Relaxed structures: HfTiSi2O8

In HfTiSi2O8, one Hf atom in 4 was replaced by Zr or Er. All runs used one cell of 48 atoms, in which the atoms and the lattice relaxed.

HfTiSi2O8 (Pm), relaxed in PBEsol:
{"group": "Pm", "cell": {"a": 4.41, "b": 2.891, "c": 9.018, "beta": 90.1}, "sites": [["Hf", "1a", 0.5009, 0, 0.7618], ["O", "1a", 0.1965, 0, 0.1087], ["O", "1a", 0.1972, 0, 0.5779], ["O", "1a", 0.7814, 0, 0.3807], ["O", "1a", 0.8185, 0, 0.9306], ["O", "1b", 0.2667, 0.5, 0.8732], ["O", "1b", 0.3202, 0.5, 0.3285], ["O", "1b", 0.6949, 0.5, 0.1494], ["O", "1b", 0.7173, 0.5, 0.6521], ["Si", "1a", 0.5019, 0, 0.2392], ["Si", "1b", 0.9996, 0.5, 0.0188], ["Ti", "1b", 0.0049, 0.5, 0.4789]]}

Zr substituting for Hf in HfTiSi2O8 (Pm), 1 in 4, relaxed in PBEsol:
48
Lattice="4.4111 5.7858 0.0036 4.4111 -5.7858 0.0036 4.4039 0 -9.0212" pbc="T T T"
Si 8.818 -4.338 -8.847
Si 8.816 -1.446 -8.844
Si 8.816 1.446 -8.844
Si 8.818 4.338 -8.847
O 7.95 -2.891 -8.035
O 7.946 0 -8.032
O 12.361 0 -8.033
O 7.95 2.891 -8.035
O 5.75 -1.447 -7.671
O 10.162 -1.447 -7.667
O 5.75 1.447 -7.671
O 10.162 1.447 -7.667
Si 6.602 -2.892 -6.86
Si 6.601 0 -6.858
Si 11.014 0 -6.858
Si 6.602 2.892 -6.86
O 7.404 -4.339 -6.055
O 7.403 -1.447 -6.053
O 7.403 1.447 -6.053
O 7.404 4.339 -6.055
O 5.37 -2.892 -5.587
O 5.369 0 -5.585
O 9.785 0 -5.584
O 5.37 2.892 -5.587
Ti 4.382 -1.448 -4.702
Ti 8.798 -1.447 -4.699
Ti 4.382 1.448 -4.702
Ti 8.798 1.447 -4.699
O 7.951 -2.893 -3.803
O 3.542 0 -3.803
O 7.955 0 -3.817
O 7.951 2.893 -3.803
O 5.657 -4.339 -3.135
O 5.658 -1.458 -3.142
O 5.658 1.458 -3.142
O 5.657 4.339 -3.135
Zr 6.605 0 -2.15
Hf 6.615 -2.897 -2.141
Hf 2.197 0 -2.148
Hf 6.615 2.897 -2.141
O 7.646 -1.452 -1.134
O 3.233 -1.444 -1.139
O 3.233 1.444 -1.139
O 7.646 1.452 -1.134
O 5.212 -2.891 -0.621
O 0.799 0 -0.625
O 5.205 0 -0.612
O 5.212 2.891 -0.621

Er substituting for Hf in HfTiSi2O8 (Pm), 1 in 4, spin-polarized, relaxed in PBEsol:
48
Lattice="4.4126 5.791 0.0012 4.4126 -5.791 0.0012 4.4103 0 -9.0593" pbc="T T T"
Si 8.831 -4.329 -8.877
Si 8.821 -1.441 -8.883
Si 8.821 1.441 -8.883
Si 8.831 4.329 -8.877
O 7.967 -2.884 -8.055
O 7.94 0 -8.062
O 12.363 0 -8.085
O 7.967 2.884 -8.055
O 5.755 -1.445 -7.708
O 10.172 -1.449 -7.7
O 5.755 1.445 -7.708
O 10.172 1.449 -7.7
Si 6.614 -2.903 -6.886
Si 6.601 0 -6.885
Si 11.031 0 -6.887
Si 6.614 2.903 -6.886
O 7.416 -4.343 -6.089
O 7.406 -1.45 -6.088
O 7.406 1.45 -6.088
O 7.416 4.343 -6.089
O 5.379 -2.892 -5.619
O 5.372 0 -5.616
O 9.8 0 -5.623
O 5.379 2.892 -5.619
Ti 4.403 -1.447 -4.701
Ti 8.809 -1.45 -4.738
Ti 4.403 1.447 -4.701
Ti 8.809 1.45 -4.738
O 7.969 0 -3.905
O 7.946 -2.89 -3.832
O 3.528 0 -3.831
O 7.946 2.89 -3.832
O 5.636 -1.466 -3.179
O 5.636 1.466 -3.179
O 5.645 -4.362 -3.146
O 5.645 4.362 -3.146
Hf 6.584 -2.899 -2.177
Hf 2.224 0 -2.154
Hf 6.584 2.899 -2.177
Er 6.707 0 -2.13
O 7.663 -1.551 -1.102
O 3.22 -1.455 -1.14
O 3.22 1.455 -1.14
O 7.663 1.551 -1.102
O 5.221 -2.88 -0.615
O 0.772 0 -0.649
O 5.187 0 -0.591
O 5.221 2.88 -0.615
